Relaxed structures: Ta2CN

Films of Ta2CN with (110) faces were cut to different thicknesses. Each has the bulk's composition, and bare surfaces. Indices refer to the conventional cell of the ordered crystal (Cmc21). On the hexagonal axes of the simpler crystal in which C and N aren't told apart, (110) is of the type {11-22}. The in-plane lattice was held at the bulk's, and all atoms relaxed.

Ta2CN (Cmc21), relaxed in r2SCAN+rVV10:
{"group": "Cmc2_1", "cell": {"a": 5.727, "b": 5.963, "c": 5.169}, "sites": [["C", "4a", 0, 0.1255, 0.6687], ["N", "4a", 0, 0.376, 0.1642], ["Ta", "8b", 0.2486, 0.1249, 0.0002]]}

The (110) surface of Ta2CN (Cmc21), 4.1 Å film, relaxed in r2SCAN+rVV10:
8
Lattice="4.1337 0 0 0 5.1692 0 0 0 16.0956" pbc="T T F"
Ta 0.531 2.617 6.625
N 2.52 3.338 6.564
Ta 1.824 0.002 7.506
C 3.869 0.935 7.668
C 0.593 3.52 8.428
Ta 2.638 2.586 8.589
Ta 3.931 0.033 9.47
N 1.941 0.753 9.532

The (110) surface of Ta2CN (Cmc21), 8.2 Å film, relaxed in r2SCAN+rVV10:
16
Lattice="4.1337 0 0 0 5.1692 0 0 0 20.2134" pbc="T T F"
N 2.515 3.378 6.531
Ta 0.54 2.643 6.649
Ta 1.851 0.011 7.517
C 3.871 0.904 7.522
C 0.685 3.451 8.527
Ta 2.747 2.572 8.581
N 1.798 0.83 9.576
Ta 3.883 5.165 9.561
N 2.827 3.415 10.637
Ta 0.743 2.58 10.652
Ta 1.879 5.157 11.633
C 3.941 0.866 11.687
Ta 2.775 2.595 12.696
C 0.754 3.489 12.691
Ta 4.086 0.058 13.565
N 2.11 0.793 13.683

The (110) surface of Ta2CN (Cmc21), 12.4 Å film, relaxed in r2SCAN+rVV10:
24
Lattice="4.1337 0 0 0 5.1692 0 0 0 24.3313" pbc="T T F"
N 2.53 3.387 6.532
Ta 0.532 2.652 6.646
Ta 1.856 0.019 7.512
C 3.879 0.917 7.528
C 0.696 3.462 8.515
Ta 2.751 2.583 8.572
N 1.799 0.824 9.572
Ta 3.883 5.158 9.567
Ta 0.776 2.571 10.639
N 2.846 3.431 10.616
C 3.932 0.857 11.641
Ta 1.861 5.153 11.653
Ta 2.928 2.568 12.678
C 0.857 3.441 12.69
N 1.943 0.847 13.715
Ta 4.013 5.155 13.693
Ta 0.907 2.573 14.765
N 2.991 3.409 14.76
C 4.093 0.877 15.816
Ta 2.039 5.168 15.759
Ta 2.933 2.604 16.819
C 0.91 3.502 16.804
Ta 0.124 0.067 17.686
N 2.259 0.803 17.799
